Trigonal Ca2RuZn3 from first principles

This crystal was built from Ca2RhZn3 (R-3m) by replacing Rh by Ru.

Method
Structure relaxed by r2SCAN in our DFT code. Relaxed separately: the hybrid HSE06 (our DFT code).

Computing times, on virtual CPUs of a shared AMD EPYC server
Method | k-points | One run
r2SCAN (our DFT code) | 9×9×9 | 42 s on 1 CPU
TPSS (VASP) | 9×9×9 | not given
HSE06 (our DFT code) | 7×7×7 | 49 s on 4 CPUs
PBEsol+DMFT (w2dynamics) | 8×8×8 | not given
One run is the wall time to compute the 6-atom cell from scratch, at fixed geometry with those k-points, plus any analysis of its bands, orbitals and charges, which differs between methods. DMFT's k-points and times are for primitive cells, which can have fewer atoms, and one run covers its bands and all the iterations of its loop.

The plasma energy is the unscreened one, from the bands' slopes on the Fermi surface, which was sampled on a fine grid of its own, and not on the k-mesh. It is not the plasmon's energy, which is shifted by transitions between bands. Among metals that have been measured, Drude fits to optical data mostly come within 10% of such values for simple and noble metals. They are up to about 40% lower for transition metals and their compounds, and lower still for strongly correlated ones. The mean over directions is a root mean square. The resistivity is only the part that phonons cause in a perfect, ordered crystal, by the Boltzmann equation with harmonic phonons and no thermal expansion. In tests, half of 74 compounds measured 1.1 to 2 times r2SCAN's value, or 1.2 to 2.1 times PBEsol's, in part from their defects. A quarter measured more, carbides often several times as much, and a few about a third less than was computed. The mean over directions is the inverse of the mean conductivity, and is near a polycrystal's value. HSE06 tends to make a metal's bands too wide and its moments too large, so a GGA is often nearer to measurement.

Structure
data_Ca2RuZn3
_symmetry_space_group_name_H-M 'R-3m'
_symmetry_Int_Tables_number 166
_cell_length_a 5.437
_cell_length_b 5.437
_cell_length_c 13.066
_cell_angle_alpha 90
_cell_angle_beta 90
_cell_angle_gamma 120
loop_
_atom_site_label
_atom_site_fract_x
_atom_site_fract_y
_atom_site_fract_z
Ca1 0 0 0.3721
Zn1 0 0.5 0.5
Ru1 0 0 0

Stability
At 0 K, r2SCAN finds no imaginary vibration in a supercell of 48 atoms.

Properties
Property | Method and value
Formation energy (eV/atom) | r2SCAN gives −0.259, HSE06 gives −0.221
Volume per atom (Å³) | r2SCAN gives 18.58, HSE06 gives 19.08
Resistivity from phonons at 300 K (mean over directions), in μΩ cm | r2SCAN gives 41.0
Drude plasma energy (mean over directions), in eV | r2SCAN gives 3.20

It has no band gap in r2SCAN. It has none in HSE06 either. Dynamical mean-field theory (PBEsol+DMFT in w2dynamics; U = 4.7 eV and J = 0.62 eV on Ru d) describes the paramagnet at 600 K. Such results depend on U and J. The paramagnet is a Fermi liquid. It has a mass enhancement of 1.1 and no large unscreened d moment.